Relaxed structures: Ga6N3P2As

The amount of Mg in Ga6N3P2As was varied, by putting it in place of one Ga atom (site 1 of 6) in cells of 36 and 12 atoms. In each cell the atoms and the lattice relaxed.

Ga6N3P2As (P3m1), relaxed in PBEsol (VASP):
{"group": "P3m1", "cell": {"a": 3.53, "c": 17.615}, "sites": [["As", "1b", "1/3", "2/3", 0.7802], ["Ga", "1b", "1/3", "2/3", 0.3604], ["Ga", "1b", "1/3", "2/3", 0.6404], ["Ga", "1b", "1/3", "2/3", 0.9858], ["Ga", "1c", "2/3", "1/3", 0.1735], ["Ga", "1c", "2/3", "1/3", 0.5009], ["Ga", "1c", "2/3", "1/3", 0.8451], ["N", "1b", "1/3", "2/3", 0.4718], ["N", "1c", "2/3", "1/3", 0.6118], ["N", "1c", "2/3", "1/3", 0.9552], ["P", "1b", "1/3", "2/3", 0.1195], ["P", "1c", "2/3", "1/3", 0.3055]]}

Mg substituting for Ga (site 1 of 6) in Ga6N3P2As (P3m1), 5.56% Mg, relaxed in r2SCAN (VASP):
{"group": "P31m", "cell": {"a": 6.104, "c": 17.826}, "sites": [["As", "3c", 0, 0.6678, 0.7788], ["Ga", "1a", 0, 0, 0.4996], ["Ga", "1a", 0, 0, 0.8441], ["Ga", "2b", "1/3", "2/3", 0.1688], ["Ga", "2b", "1/3", "2/3", 0.5034], ["Ga", "2b", "1/3", "2/3", 0.8431], ["Ga", "3c", 0, 0.6564, 0.3629], ["Ga", "3c", 0, 0.6647, 0.9849], ["Ga", "3c", 0, 0.6674, 0.6404], ["Mg", "1a", 0, 0, 0.1872], ["N", "1a", 0, 0, 0.6104], ["N", "1a", 0, 0, 0.9523], ["N", "2b", "1/3", "2/3", 0.6131], ["N", "2b", "1/3", "2/3", 0.9516], ["N", "3c", 0, 0.6587, 0.4741], ["P", "1a", 0, 0, 0.3212], ["P", "2b", "1/3", "2/3", 0.303], ["P", "3c", 0, 0.6713, 0.1153]]}

Mg substituting for Ga (site 1 of 6) in Ga6N3P2As (P3m1), 5.56% Mg, relaxed in PBEsol (VASP):
{"group": "P31m", "cell": {"a": 6.071, "c": 17.872}, "sites": [["As", "3c", 0, 0.3324, 0.2219], ["Ga", "1a", 0, 0, 0.1551], ["Ga", "1a", 0, 0, 0.5014], ["Ga", "2b", "1/3", "2/3", 0.1557], ["Ga", "2b", "1/3", "2/3", 0.4964], ["Ga", "2b", "1/3", "2/3", 0.8327], ["Ga", "3c", 0, 0.3325, 0.3605], ["Ga", "3c", 0, 0.3345, 0.0153], ["Ga", "3c", 0, 0.3479, 0.6365], ["Mg", "1a", 0, 0, 0.808], ["N", "1a", 0, 0, 0.0477], ["N", "1a", 0, 0, 0.3905], ["N", "2b", "1/3", "2/3", 0.0479], ["N", "2b", "1/3", "2/3", 0.387], ["N", "3c", 0, 0.3431, 0.5258], ["P", "1a", 0, 0, 0.6751], ["P", "2b", "1/3", "2/3", 0.6987], ["P", "3c", 0, 0.3213, 0.8852]]}

Mg substituting for Ga (site 1 of 6) in Ga6N3P2As (P3m1), 16.7% Mg, relaxed in r2SCAN (VASP):
12
Lattice="3.482 0 0 -1.741 3.0155 0 0 0 18.3885" pbc="T T T"
P 0 2.01 1.905
Mg 1.741 1.005 3.302
P 1.741 1.005 5.802
Ga 0 2.01 6.824
N 0 2.01 8.803
Ga 1.741 1.005 9.318
N 1.741 1.005 11.284
Ga 0 2.01 11.803
As 0 2.01 14.268
Ga 1.741 1.005 15.451
N 1.741 1.005 17.378
Ga 0 2.01 17.985

Mg substituting for Ga (site 1 of 6) in Ga6N3P2As (P3m1), 16.7% Mg, relaxed in PBEsol (VASP):
12
Lattice="3.461 0 0 -1.7305 2.9973 0 0 0 18.4688" pbc="T T T"
P 0 1.998 1.898
Mg 1.731 0.999 3.328
P 1.731 0.999 5.828
Ga 0 1.998 6.874
N 0 1.998 8.844
Ga 1.731 0.999 9.361
N 1.731 0.999 11.328
Ga 0 1.998 11.842
As 0 1.998 14.315
Ga 1.731 0.999 15.535
N 1.731 0.999 17.455
Ga 0 1.998 18.056
